Computed properties of CdPbPSb (I212121)

CdPbPSb was derived from CdSnAsSb (I212121) by replacing Sn by Pb, then replacing As by P.

Method
Structure relaxed by r2SCAN in the program VASP. Relaxed separately: PBEsol (VASP) and the machine-learned potential PET-OMat-S.

Computing times, on virtual CPUs of a shared Intel Xeon server
Method | k-points | One run
r2SCAN (VASP) | 8×8×8 | not given
r2SCAN (GPAW) | 8×8×8 | 13 min on 8 CPUs
PBEsol (VASP) | 8×8×8 | not given
OFR2 (VASP) | 8×8×8 | not given
HSE06 (VASP) | 6×6×6 | not given
PET-OMat-S | n/a | under 1 s on 1 CPU
One run is the wall time to compute the 8-atom cell from scratch, at fixed geometry with those k-points, plus any analysis of its bands, orbitals and charges, which differs between methods. HSE06 (VASP) takes its exact exchange from every second k-point along each axis.

The formation energy's elemental references include orthorhombic P. The density of states is a broadened average over interpolated bands, and can be 20% or more from the value at the Fermi level itself.

Properties
Property | Method and value
Formation energy (eV/atom) | r2SCAN gives 0.038, PBEsol gives 0.149, PET-OMat-S gives 0.104
Volume per atom (Å³) | r2SCAN gives 31.52, PBEsol gives 30.82, PET-OMat-S gives 32.57
Bulk modulus (GPa) | PET-OMat-S gives 38
Density of states at E_F (states/eV per atom) | r2SCAN gives 0.07, PBEsol gives 0.11

It has no band gap in r2SCAN, and the states at the Fermi level are mainly Sb p and P p.

Stability
At 0 K, PET-OMat-S finds no imaginary vibration in a supercell of 64 atoms. In r2SCAN it is unstable against its elements.

Structure
The crystal is orthorhombic (I212121). Its primitive cell in fractional coordinates:
a, b, c = 7.774, 7.774, 7.774 Å; α, β, γ = 132.78°, 131.78°, 69.78°
P 0.4952 0.25 0.7452
P 0.0048 0.75 0.7548
Cd 0.8516 0.1016 0.75
Cd 0.6484 0.3984 0.25
Pb 0.3701 0.6201 0.75
Pb 0.1299 0.8799 0.25
Sb 0.75 0.0309 0.2809
Sb 0.25 0.4691 0.2191